Computed properties of Sc3Al3WO12 (R3)

Sc3Al3WO12 was derived from Sc3In3WO12 (R3; itself made from In6WO12 by substitution) by replacing In by Al.

How was it computed?
Structure relaxed by HSE06 in the program VASP. Also run on that structure: G0W0@r2SCAN (VASP). Relaxed separately: r2SCAN (VASP).

Computing times, on virtual CPUs of a shared AMD EPYC server
Method | k-points | One run
HSE06 (VASP) | 3×3×3 | 16 min on 16 CPUs
r2SCAN (VASP) | 4×4×4 | 4.6 min on 2 CPUs
OFR2 (VASP) | 4×4×4 | 4 min on 2 CPUs
MN12-SX (VASP) | 2×2×2 | 7 min on 8 CPUs
G0W0@r2SCAN (VASP) | 3×3×3 | 15 min on 16 CPUs
G0W0+BSE (VASP) | 4×4×4 | 17 min on 16 CPUs
One run is the wall time to compute the 19-atom cell from scratch, at fixed geometry with those k-points, plus any analysis of its bands, orbitals and charges, which differs between methods. Semilocal runs correct the energies, forces and stresses of HSE06 (VASP) for a coarse k-mesh, and a single run's time leaves them out. The time of a method with +BSE in its name includes its semilocal bands and screening, but not the run whose gap it borrows.

The G0W0@r2SCAN gap is rough, as its basis and k-mesh aren't fully converged. Spin-orbit coupling is left out of the properties listed below, though the crystal holds W. The HSE06 k-mesh is coarse, which can put its gap about 0.05 eV off.

Where are the atoms?
data_Sc3Al3WO12
_symmetry_space_group_name_H-M 'R3'
_symmetry_Int_Tables_number 146
_cell_length_a 9.087
_cell_length_b 9.087
_cell_length_c 8.316
_cell_angle_alpha 90
_cell_angle_beta 90
_cell_angle_gamma 120
loop_
_atom_site_label
_atom_site_fract_x
_atom_site_fract_y
_atom_site_fract_z
O1 0.1144 0.4221 0.2637
O2 0.1845 0.1945 0.3925
O3 0.1908 0.0488 0.1341
O4 0.4912 0.3249 0.2077
Sc1 0.074 0.6226 0.31
Al1 0.2156 0.0105 0.3551
W1 0 0 0.0109

What does the calculation predict?
Property | Method and value
Band gap (eV) | HSE06 gives 5.02, G0W0@r2SCAN gives 5.43, r2SCAN gives 3.85
Formation energy (eV/atom) | HSE06 gives −3.108, r2SCAN gives −3.264
Volume per atom (Å³) | HSE06 gives 10.43, r2SCAN gives 10.47

In HSE06 the gap is nearly direct; the conduction edge is mainly W d. Excitons were added by the Bethe-Salpeter equation (G0W0+BSE, in VASP), on PBEsol bands moved rigidly to the gap of G0W0@r2SCAN. In tests, such excitons' binding energies lay up to 35% above those of published calculations. The ions are held still. In a polar crystal their screening weakens the real binding, at times severalfold if it is well under 1 eV. The equation's k-mesh and limited bands can put its refractive index 5% off, or 10% near the absorption edge. Too narrow a borrowed gap puts the excitons too low by as much, and an index too high. In G0W0+BSE, the lowest direct exciton's binding energy is 1.24 eV and the mean refractive index at 589 nm is 2.16. The binding energy counts from the smallest direct gap, and that exciton is dark or weak.

What is known of its stability?
At 0 K, the machine-learned potential CHGNet 0.3.0+D3(BJ) finds it unstable against strain.